Crystal record: BaSr2Ca3Hg4 (Pm)

This crystal was built from Sr3Ca3Hg4 (Amm2; itself made from Ca3Hg2 by substitution) by replacing 33.3% of the Sr by Ba in an ordered pattern.

VASP relaxed the cell in PBEsol, with PBE PAW potentials (Ca_sv, Sr_sv, Ba_sv, Hg), a 450 eV cutoff, Gaussian smearing of 0.1 eV. A copy was also relaxed with the machine-learned potential MACE-MPA-0.

Computing times, on virtual CPUs of a shared server
Method | k-points | One run
PBEsol (VASP) | 8×4×4 | not given
r2SCAN (Quantum ESPRESSO) | 8×4×4 | 8.9 min on 16 CPUs
MACE-MPA-0 | n/a | under 1 s on 1 CPU
One run is the wall time to compute the 10-atom cell from scratch, at fixed geometry with those k-points, plus any analysis of its bands, orbitals and charges, which differs between methods.

The density of states is a broadened average over interpolated bands, and can be 20% or more from the value at the Fermi level itself.

The crystal is monoclinic (Pm). Its primitive cell in extended XYZ format, in Å:
10
Lattice="4.3947 0 0 0 6.1936 6.1665 0 -6.1262 6.0988" pbc="T T T"
Ca 0 -3.067 9.098
Ca 0 -3.013 3.054
Ca 2.197 0.036 1.938
Ba 2.197 1.976 6.12
Sr 2.197 0.054 10.382
Sr 2.197 -1.929 6.086
Hg 0 4.638 6.292
Hg 0 -0.037 7.913
Hg 0 -0.026 4.235
Hg 0 -4.454 6.174

At 0 K, MACE-MPA-0 finds no imaginary vibration in a supercell of 20 atoms.

Property | PBEsol | MACE-MPA-0
Formation energy (eV/atom) | −0.478 | −0.443
Volume per atom (Å³) | 33.20 | 34.81
Bulk modulus (GPa) | n/a | 25
Density of states within 0.4 eV of E_F (states/eV per atom) | 0.89 | n/a

It has no band gap in PBEsol.